HfCrPt6 (P4/mmm)

The starting structure is a calculated one from the Alexandria database (agm005756691).

VASP relaxed the cell in PBEsol, with PBE PAW potentials (Cr_pv, Hf_pv, Pt), a 500 eV cutoff, Gaussian smearing of 0.1 eV. A copy was also relaxed with the machine-learned potential MACE-MPA-0 and r2SCAN (VASP).

Computing times, on virtual CPUs of a shared Intel Xeon server
Method | k-points | One run
PBEsol (VASP) | 9×9×5 | not given
r2SCAN (VASP) | 9×9×5 | not given
r2SCAN-L (VASP) | 9×9×5 | not given
MACE-MPA-0 | n/a | under 1 s on 1 CPU
PBEsol+DMFT (w2dynamics) | 10×10×4 | 7.5 min on 8 CPUs
One run is the wall time to compute the 8-atom cell from scratch, at fixed geometry with those k-points, plus any analysis of its bands, orbitals and charges, which differs between methods. DMFT's k-points and times are for primitive cells, which can have fewer atoms, and one run covers its bands and all the iterations of its loop.

The anisotropy is the energy with the spins across an axis, as a mean over such directions, less that with them along it. Here that axis is the crystal's main axis of symmetry. It is the spin-orbit part alone, with no dipolar or shape energy, for a perfectly ordered crystal at 0 K, from the magnetic force theorem on a finer k-mesh than the one listed (in the first method, 17×17×8). In tests on 17 metals, PBEsol gave the measured sign for 16, but came within a factor of two for only 10. Bulk HfCrPt6 was computed with parallel spins. At its relaxed geometry under PBEsol, one antiparallel start ends about 70 meV per magnetic atom higher, and no other order was tried.

Method | Formation energy (eV/atom) | Spin moment per atom (μB) | Volume per atom (Å³) | Magnetocrystalline anisotropy (positive for an easy axis), in meV/atom
PBEsol | −0.653 | 0.36 | 15.13 | 0.072
MACE-MPA-0 | −0.667 | n/a | 15.82 | n/a
r2SCAN | −0.750 | 0.41 | 15.50 | n/a

It has no band gap in PBEsol, and the states at the Fermi level are mainly Pt d and Cr d. Dynamical mean-field theory (PBEsol+DMFT in w2dynamics; U = 4.5 eV and J = 0.7 eV on Cr d) describes the paramagnet at 600 K. Such results depend on U and J. The paramagnet is a bad metal, in which d electrons of Cr scatter too strongly to form quasiparticles, so it has no mass enhancement. It has unscreened d moments of up to 3.8 μB.

At 0 K, MACE-MPA-0 finds no imaginary vibration in a supercell of 32 atoms.

The crystal is tetragonal (P4/mmm). Its primitive cell in POSCAR format:
HfCrPt6
1.0
3.9263 0 0
0 3.9263 0
0 0 7.8518
Cr Hf Pt
1 1 6
Direct
0 0 0.5
0 0 0
0.5 0.5 0
0.5 0.5 0.5
0 0.5 0.2543
0 0.5 0.7457
0.5 0 0.2543
0.5 0 0.7457